Relaxed structures: Zr3AlN

In Zr3AlN, one Zr atom in 18 (15-fold site) was replaced by Sc or W. All runs used one cell of 30 atoms, in which the atoms and the lattice relaxed.

Zr3AlN (Cmcm), relaxed in SOGGA (VASP):
{"group": "Cmcm", "cell": {"a": 3.331, "b": 11.43, "c": 8.93}, "sites": [["Al", "4c", 0, 0.2524, 0.75], ["N", "4a", 0, 0, 0], ["Zr", "4c", 0, 0.0436, 0.25], ["Zr", "8f", 0, 0.3735, 0.0414]]}

Zr3AlN (Cmcm), relaxed in r2SCAN+SOC (our DFT code):
{"group": "Cmcm", "cell": {"a": 3.371, "b": 11.539, "c": 8.99}, "sites": [["Al", "4c", 0, 0.2527, 0.75], ["N", "4a", 0, 0, 0], ["Zr", "4c", 0, 0.0452, 0.25], ["Zr", "8f", 0, 0.3733, 0.0424]]}

Sc substituting for Zr (15-fold site) in Zr3AlN (Cmcm), 1 in 18, relaxed in r2SCAN (our DFT code):
30
Lattice="5.0532 5.7727 -0.0013 -5.0532 5.7727 -0.0013 0 -0.002 8.9903" pbc="T T T"
N 0.002 0.002 0.002
N -1.686 5.775 0.001
N 1.684 5.773 0.005
Sc -3.369 4.331 0.371
Zr -0.007 4.31 0.373
Zr 3.376 4.31 0.373
Zr 0.004 0.517 2.239
Al -1.705 2.857 2.244
Al 1.684 2.854 2.241
Zr -1.689 6.29 2.237
Zr 1.684 6.271 2.249
Al 0.02 8.63 2.243
Zr -3.369 4.312 4.136
Zr -0.007 4.306 4.108
Zr 3.375 4.306 4.108
N 0.002 0.001 4.502
N -1.686 5.774 4.5
N 1.684 5.767 4.495
Zr -3.369 7.237 4.875
Zr 0.001 7.232 4.873
Zr 3.368 7.232 4.873
Al -0.002 2.919 6.745
Zr -1.68 5.251 6.75
Zr 1.684 5.255 6.743
Al -1.682 8.692 6.744
Al 1.684 8.68 6.735
Zr -0.004 11.024 6.748
Zr -3.369 7.233 8.604
Zr -0.001 7.233 8.609
Zr 3.37 7.233 8.609

Sc substituting for Zr (15-fold site) in Zr3AlN (Cmcm), 1 in 18, relaxed in PBEsol (our DFT code):
30
Lattice="4.999 5.7313 -0.0019 -4.999 5.7313 -0.0019 0 -0.003 8.9342" pbc="T T T"
N -4.996 5.731 0.002
N -1.669 5.731 0.002
N 1.666 5.73 0.004
Sc -3.333 4.301 0.366
Zr -0.006 4.285 0.368
Zr 3.339 4.285 0.368
Zr 0.005 0.498 2.224
Al -1.685 2.834 2.23
Al 1.666 2.831 2.229
Zr -1.671 6.229 2.222
Zr 1.666 6.21 2.235
Al 0.019 8.565 2.228
Zr -3.333 4.284 4.114
Zr -0.007 4.279 4.088
Zr 3.339 4.279 4.088
N 0.001 0.001 4.471
N -1.667 5.732 4.47
N 1.666 5.725 4.467
Zr -3.333 7.18 4.839
Zr 0.001 7.176 4.836
Zr 3.332 7.176 4.836
Al -0.003 2.9 6.702
Zr -1.666 5.231 6.708
Zr 1.666 5.232 6.7
Al -1.663 8.632 6.7
Al 1.666 8.622 6.691
Zr 0 10.962 6.706
Zr -3.333 7.177 8.552
Zr 0.001 7.177 8.554
Zr 3.332 7.177 8.554

Sc substituting for Zr (15-fold site) in Zr3AlN (Cmcm), 1 in 18, relaxed in SOGGA (VASP):
30
Lattice="4.9918 5.7178 -0.0021 -4.9918 5.7178 -0.0021 0 -0.0033 8.929" pbc="T T T"
N -4.99 5.718 0.002
N -1.666 5.718 0.002
N 1.664 5.718 0.004
Sc -3.328 4.287 0.364
Zr -0.006 4.274 0.365
Zr 3.334 4.274 0.365
Zr 0.004 0.495 2.223
Al -1.683 2.832 2.228
Al 1.664 2.828 2.226
Zr -1.668 6.213 2.221
Zr 1.664 6.195 2.234
Al 0.019 8.55 2.226
Zr -3.328 4.273 4.113
Zr -0.006 4.268 4.088
Zr 3.334 4.268 4.088
N 0.001 0.001 4.469
N -1.665 5.718 4.467
N 1.664 5.711 4.464
Zr -3.328 7.164 4.833
Zr 0.001 7.159 4.831
Zr 3.327 7.159 4.831
Al -0.003 2.888 6.698
Zr -1.663 5.218 6.703
Zr 1.664 5.221 6.696
Al -1.661 8.606 6.696
Al 1.664 8.596 6.686
Zr -0.001 10.936 6.701
Zr -3.328 7.16 8.549
Zr 0.001 7.161 8.552
Zr 3.327 7.161 8.552

Sc substituting for Zr (15-fold site) in Zr3AlN (Cmcm), 1 in 18, relaxed in r2SCAN+SOC (our DFT code):
30
Lattice="5.0531 5.7729 -0.0014 -5.0531 5.7729 -0.0014 0 -0.0021 8.9898" pbc="T T T"
N 0.002 0.002 0.002
N -1.686 5.775 0.001
N 1.684 5.773 0.005
Sc -3.369 4.332 0.371
Zr -0.007 4.311 0.373
Zr 3.376 4.311 0.373
Zr 0.004 0.517 2.239
Al -1.704 2.857 2.244
Al 1.684 2.854 2.241
Zr -1.689 6.29 2.237
Zr 1.684 6.271 2.249
Al 0.02 8.63 2.242
Zr -3.369 4.312 4.136
Zr -0.007 4.306 4.107
Zr 3.375 4.306 4.107
N 0.002 0.001 4.501
N -1.686 5.774 4.5
N 1.684 5.768 4.494
Zr -3.369 7.237 4.875
Zr 0.001 7.232 4.873
Zr 3.368 7.232 4.873
Al -0.002 2.919 6.745
Zr -1.68 5.251 6.749
Zr 1.684 5.255 6.743
Al -1.682 8.692 6.744
Al 1.684 8.68 6.734
Zr -0.004 11.024 6.748
Zr -3.369 7.233 8.603
Zr -0.001 7.233 8.608
Zr 3.37 7.233 8.608

Sc substituting for Zr (15-fold site) in Zr3AlN (Cmcm), 1 in 18, relaxed in HSE06 (our DFT code):
30
Lattice="5.0258 5.7608 -0.0021 -5.0258 5.7608 -0.0021 0 -0.0033 8.9724" pbc="T T T"
N -5.024 5.761 0
N -1.677 5.761 0
N 1.675 5.763 0.004
Sc -3.351 4.323 0.364
Zr -0.006 4.31 0.363
Zr 3.357 4.31 0.363
Zr 0.009 0.509 2.234
Al 1.675 2.849 2.235
Al -1.688 2.853 2.24
Zr -1.684 6.27 2.231
Zr 1.675 6.256 2.242
Al 0.013 8.614 2.238
Zr -3.351 4.308 4.133
Zr -0.006 4.305 4.106
Zr 3.356 4.305 4.106
N 0.002 0 4.493
N -1.677 5.761 4.491
N 1.675 5.758 4.484
Zr -3.351 7.213 4.857
Zr 0.001 7.209 4.856
Zr 3.35 7.209 4.856
Al 0 2.911 6.733
Zr -1.67 5.243 6.735
Zr 1.675 5.251 6.729
Al -1.676 8.672 6.731
Al 1.675 8.656 6.721
Zr -0.005 11.003 6.733
Zr -3.351 7.21 8.59
Zr -0.002 7.212 8.599
Zr 3.353 7.212 8.599

W substituting for Zr (15-fold site) in Zr3AlN (Cmcm), 1 in 18, relaxed in r2SCAN (our DFT code):
30
Lattice="5.0226 5.7181 0.0144 -5.0226 5.7181 0.0144 0 0.0227 8.9617" pbc="T T T"
N -4.989 5.687 0.019
N -1.707 5.687 0.019
N 1.674 5.718 0.024
W -3.348 4.269 0.344
Zr -0.023 4.242 0.376
Zr 3.371 4.242 0.376
Zr 0.003 0.517 2.224
Al 1.674 2.836 2.249
Al -1.753 2.886 2.205
Zr -1.677 6.235 2.239
Al 0.079 8.604 2.22
Zr 1.674 6.214 2.254
Zr -3.348 4.289 4.119
Zr -0.001 4.274 4.107
Zr 3.349 4.274 4.107
N -1.663 5.733 4.502
N 1.674 5.736 4.506
N 5.011 5.733 4.502
Zr -3.348 7.181 4.873
Zr -0.003 7.195 4.883
Zr 3.351 7.195 4.883
Al 0.019 2.896 6.718
Zr 1.674 5.224 6.747
Al -1.693 8.614 6.732
Zr -1.684 5.196 6.755
Al 1.674 8.653 6.808
Zr 0.009 10.915 6.77
Zr -3.348 7.162 8.618
Zr 0 7.222 8.617
Zr 3.349 7.222 8.617

W substituting for Zr (15-fold site) in Zr3AlN (Cmcm), 1 in 18, relaxed in PBEsol (our DFT code):
30
Lattice="4.9761 5.6735 0.0139 -4.9761 5.6735 0.0139 0 0.0218 8.9118" pbc="T T T"
N -4.945 5.642 0.018
N -1.69 5.642 0.018
N 1.659 5.666 0.025
W -3.317 4.267 0.334
Zr -0.022 4.21 0.366
Zr 3.34 4.21 0.366
Zr 0.007 0.502 2.216
Al 1.659 2.817 2.236
Al -1.739 2.864 2.194
Zr 1.659 6.147 2.242
Zr -1.665 6.175 2.23
Al 0.08 8.538 2.208
Zr -0.001 4.243 4.09
Zr 3.318 4.243 4.09
Zr -3.317 4.256 4.107
N -1.648 5.69 4.477
N 1.659 5.69 4.481
N 4.965 5.69 4.477
Zr -3.317 7.125 4.837
Zr -0.001 7.137 4.846
Zr 3.318 7.137 4.846
Al 0.016 2.87 6.679
Zr -1.668 5.167 6.712
Zr 1.659 5.196 6.708
Al -1.674 8.543 6.692
Zr 0.009 10.84 6.726
Al 1.659 8.578 6.775
Zr -3.317 7.108 8.572
Zr -0.005 7.153 8.578
Zr 3.322 7.153 8.578

W substituting for Zr (15-fold site) in Zr3AlN (Cmcm), 1 in 18, relaxed in SOGGA (VASP):
30
Lattice="4.9659 5.6625 0.0144 -4.9659 5.6625 0.0144 0 0.0225 8.9052" pbc="T T T"
N -4.936 5.632 0.02
N -1.686 5.632 0.02
N 1.655 5.655 0.025
W -3.311 4.257 0.33
Zr -0.022 4.2 0.363
Zr 3.333 4.2 0.363
Zr 0.007 0.499 2.215
Al 1.655 2.815 2.234
Al -1.736 2.86 2.193
Zr 1.655 6.131 2.241
Zr -1.662 6.162 2.229
Al 0.081 8.523 2.207
Zr -3.311 4.248 4.108
Zr -0.001 4.233 4.09
Zr 3.312 4.233 4.09
N -1.644 5.679 4.474
N 1.655 5.679 4.478
N 4.955 5.679 4.474
Zr -3.311 7.113 4.832
Zr 0 7.124 4.84
Zr 3.311 7.124 4.84
Al 0.015 2.862 6.674
Zr -1.665 5.161 6.708
Zr 1.655 5.188 6.703
Al -1.67 8.524 6.688
Zr 0.01 10.824 6.722
Al 1.655 8.559 6.769
Zr -3.311 7.098 8.57
Zr -0.004 7.14 8.575
Zr 3.314 7.14 8.575

W substituting for Zr (15-fold site) in Zr3AlN (Cmcm), 1 in 18, relaxed in r2SCAN+SOC (our DFT code):
30
Lattice="5.0231 5.7154 0.0146 -5.0231 5.7154 0.0146 0 0.023 8.9609" pbc="T T T"
N -4.989 5.684 0.019
N -1.708 5.684 0.019
N 1.674 5.715 0.025
W -3.349 4.266 0.346
Zr -0.023 4.24 0.377
Zr 3.372 4.24 0.377
Zr 0.004 0.518 2.224
Al 1.674 2.836 2.249
Al -1.751 2.885 2.207
Zr -1.678 6.233 2.239
Al 0.077 8.601 2.221
Zr 1.674 6.212 2.254
Zr -3.349 4.287 4.119
Zr -0.001 4.273 4.106
Zr 3.349 4.273 4.106
N -1.663 5.731 4.502
N 1.674 5.733 4.506
N 5.012 5.731 4.502
Zr -3.349 7.178 4.873
Zr -0.002 7.192 4.884
Zr 3.351 7.192 4.884
Al 0.019 2.894 6.717
Zr 1.674 5.222 6.747
Al -1.693 8.609 6.731
Zr -1.684 5.193 6.755
Al 1.674 8.647 6.807
Zr 0.01 10.908 6.77
Zr -3.349 7.16 8.617
Zr -0.001 7.219 8.616
Zr 3.349 7.219 8.616

W substituting for Zr (15-fold site) in Zr3AlN (Cmcm), 1 in 18, relaxed in HSE06 (our DFT code):
30
Lattice="4.9973 5.6989 0.0156 -4.9973 5.6989 0.0156 0 0.0246 8.9452" pbc="T T T"
N -4.969 5.672 0.017
N -1.694 5.672 0.017
N 1.666 5.702 0.028
W -3.332 4.274 0.333
Zr -0.019 4.232 0.366
Zr 3.351 4.232 0.366
Zr 0.001 0.51 2.219
Al 1.666 2.831 2.248
Al -1.738 2.882 2.202
Zr -1.667 6.209 2.235
Al 0.072 8.581 2.218
Zr 1.666 6.188 2.253
Zr -3.332 4.281 4.119
Zr 0.002 4.268 4.107
Zr 3.329 4.268 4.107
N -1.655 5.712 4.495
N 1.666 5.717 4.501
N 4.986 5.712 4.495
Zr -3.332 7.149 4.858
Zr -0.004 7.162 4.871
Zr 3.336 7.162 4.871
Al 0.017 2.882 6.704
Zr -1.676 5.183 6.745
Zr 1.666 5.216 6.737
Al -1.683 8.581 6.72
Al 1.666 8.62 6.799
Zr 0.01 10.882 6.761
Zr -3.332 7.133 8.614
Zr -0.003 7.193 8.611
Zr 3.335 7.193 8.611
